Na2Mg2SbP (Cm)

Na2Mg2SbP was derived from NaSnP (P63mc) by replacing Sn by Mg, then replacing 50% of the P by Sb in an ordered pattern.

Method
Our DFT code relaxed the cell in r2SCAN, with our DFT code's soft PAW datasets, plane waves to 500 eV, Gaussian smearing of 0.02 eV. A copy was also relaxed with PBEsol (our DFT code) and the machine-learned potential MACE-MPA-0.

Computing times, on virtual CPUs of a shared Intel Xeon (Granite Rapids) server
Method | k-points | One run
r2SCAN (our DFT code) | 6×6×6 | 3.4 min on 4 CPUs
r2SCAN (GPAW) | 6×6×6 | not given
PBEsol (our DFT code) | 6×6×6 | 3.2 min on 2 CPUs
LAK (VASP) | 6×6×6 | not given
HSE03 (our DFT code) | 4×4×4 | 25 min on 6 CPUs
MACE-MPA-0 | n/a | under 1 s on 1 CPU
One run is the wall time to compute the 12-atom cell from scratch, at fixed geometry with those k-points, plus any analysis of its bands, orbitals and charges, which differs between methods.

The formation energy's elemental references include orthorhombic P.

Structure
The crystal is monoclinic (Cm). Its primitive cell in POSCAR format:
Na2Mg2SbP
1.0
-4.5173 0 0
0 7.8281 -0.0458
2.2586 -3.857 -9.6219
Na Sb P Mg
4 2 2 4
Direct
0.8695 0.1896 0.7391
0.3649 0.7233 0.7298
0.1187 0.7763 0.2374
0.6155 0.2844 0.2309
0.7103 0.0391 0.4206
0.9541 0.6254 0.9081
0.208 0.5432 0.416
0.4639 0.1278 0.9277
0.9816 0.0001 0.9631
0.4751 0.4559 0.9503
0.7261 0.7007 0.4523
0.2308 0.2525 0.4615

Properties
Property | Method and value
Band gap (eV) | r2SCAN gives 0.84, PBEsol gives 0.33
Formation energy (eV/atom) | r2SCAN gives −0.529, PBEsol gives −0.376, MACE-MPA-0 gives −0.389
Volume per atom (Å³) | r2SCAN gives 28.42, PBEsol gives 27.86, MACE-MPA-0 gives 29.23
Bulk modulus (GPa) | PBEsol gives 23, MACE-MPA-0 gives 27

In r2SCAN the gap is nearly direct in this ordered cell; the valence edge is mainly Sb p. LAK in the program VASP disagrees on the band gap, giving 1.13 eV.

Stability
At 0 K, PBEsol finds no imaginary vibration at the zone centre. Its r2SCAN energy of mixing from NaMgP and NaMgSb in the P63mc structure is +18 meV/atom.